Hf5Ru4In (P4/mmm)

The starting structure is a calculated one from the Alexandria database (agm006034123).

Method
The geometry is from r2SCAN (our DFT code, 500 eV cutoff) under symmetry constraints. Values from PBEsol (our DFT code) and the machine-learned potential PET-OMat-S follow a separate relaxation.

Computing times, on virtual CPUs of a shared AMD EPYC server
Method | k-points | One run
r2SCAN (our DFT code) | 10×10×2 | 88 s on 1 CPU
r2SCAN (VASP) | 10×10×2 | not given
PBEsol (our DFT code) | 10×10×2 | 60 s on 1 CPU
MS-PBEl (VASP) | 10×10×2 | not given
HSE06 (our DFT code) | 10×10×2 | 68 s on 8 CPUs
PET-OMat-S | n/a | under 1 s on 1 CPU
One run is the wall time to compute the 10-atom cell from scratch, at fixed geometry with those k-points, plus any analysis of its bands, orbitals and charges, which differs between methods.

The density of states is a broadened average over interpolated bands, and can be 20% or more from the value at the Fermi level itself.

Structure
The crystal is tetragonal (P4/mmm). Its primitive cell in POSCAR format:
Hf5Ru4In
1.0
3.1894 0 0
0 3.1894 0
0 0 17.6343
Ru In Hf
4 1 5
Direct
0.5 0.5 0.0922
0.5 0.5 0.9078
0.5 0.5 0.2779
0.5 0.5 0.7221
0.5 0.5 0.5
0 0 0
0 0 0.1854
0 0 0.8146
0 0 0.3715
0 0 0.6285

Properties
Property | r2SCAN | PBEsol | PET-OMat-S
Formation energy (eV/atom) | −0.699 | −0.621 | −0.628
Volume per atom (Å³) | 17.94 | 17.49 | 18.17
Bulk modulus (GPa) | n/a | 155 | 143
Density of states at E_F (states/eV per atom) | 0.39 | 0.35 | n/a
Highest phonon at Γ (cm⁻¹) | n/a | 213 | 205

It has no band gap in r2SCAN, and the states at the Fermi level are mainly Hf d and Ru d. It has none in HSE06 either.

Stability
At 0 K, PBEsol finds no imaginary vibration at the zone centre.